DyCoGa (Pnma)

The starting structure is Materials Project mp-605252.

Method
VASP relaxed the atoms and the lattice in PBE, with PBE PAW potentials (Co, Ga_d, Dy_3), a 520 eV cutoff, Gaussian smearing of 0.1 eV and 4×6×4 k-points along the computed cell's own vectors. The spins are collinear and spin–orbit coupling is left out, so no moment has an orbital part. An atom's moment is the part within a sphere round it, so the atoms' moments needn't add up to the cell's.

Computing times, on virtual CPUs of a shared Intel Xeon server
Method | k-points | Work | Runs | Total CPU time
PBE (VASP) | 4×6×4 | 1 cell of 12 atoms, relaxed | 6 | 8.4 h
A total includes any relaxation, mostly from another method's geometry, and further runs for band edges, spin states, other properties or references, whose cells and meshes can differ.

The 4f electrons of Dy are frozen in the core, as in Dy³⁺, so no computed moment includes theirs. By Hund's rules the free ion has 10 μB, from spin and orbit together, and a crystal's field can lower that. The PBE formation energy is against the pure elements, each relaxed by the same method, and has no fitted corrections. In a test on known compounds, such values lay typically 0.05 eV per atom from measured enthalpies, and over 0.18 in one case of ten. It doesn't show whether the crystal is stable against other compounds.

Structure
The crystal is orthorhombic (Pnma). Its 12-atom cell in POSCAR format:
DyCoGa
1.0
7.0493 0 0
0 4.4162 0
0 0 6.8429
Co Ga Dy
4 4 4
Direct
0.8478 0.25 0.9374
0.3478 0.25 0.5626
0.1522 0.75 0.0626
0.6522 0.75 0.4374
0.1953 0.25 0.892
0.3047 0.75 0.392
0.6953 0.25 0.608
0.8047 0.75 0.108
0.5248 0.25 0.196
0.0248 0.25 0.304
0.9752 0.75 0.696
0.4752 0.75 0.804

Spin moments in μB, without the 4f electrons of Dy, in the same order of atoms:
PBE: 0.00 0.00 0.00 0.00 0.00 0.00 0.00 0.00 0.00 0.00 0.00 0.00

Results
Property | Method and value
Net spin moment of the 12-atom cell, without the 4f electrons of Dy | PBE gives 0.00 μB
Formation energy | PBE gives −0.496 eV/atom
Volume | PBE gives 17.75 Å³ per atom

In PBE the state given has no atom with a moment of 0.1 μB or more, and no gap or one of under 0.1 eV. Its spins started with sizes of 2.5 μB on Co. The crystal was first relaxed from a start with parallel spins, and two other patterns of signs were then tried at that geometry. Both ended with much the same moments as the first. An order that wasn't tried may lie lower. The relaxation kept the symmetry of the atoms and their starting spins. Any distortions of under 0.02 Å were then averaged out.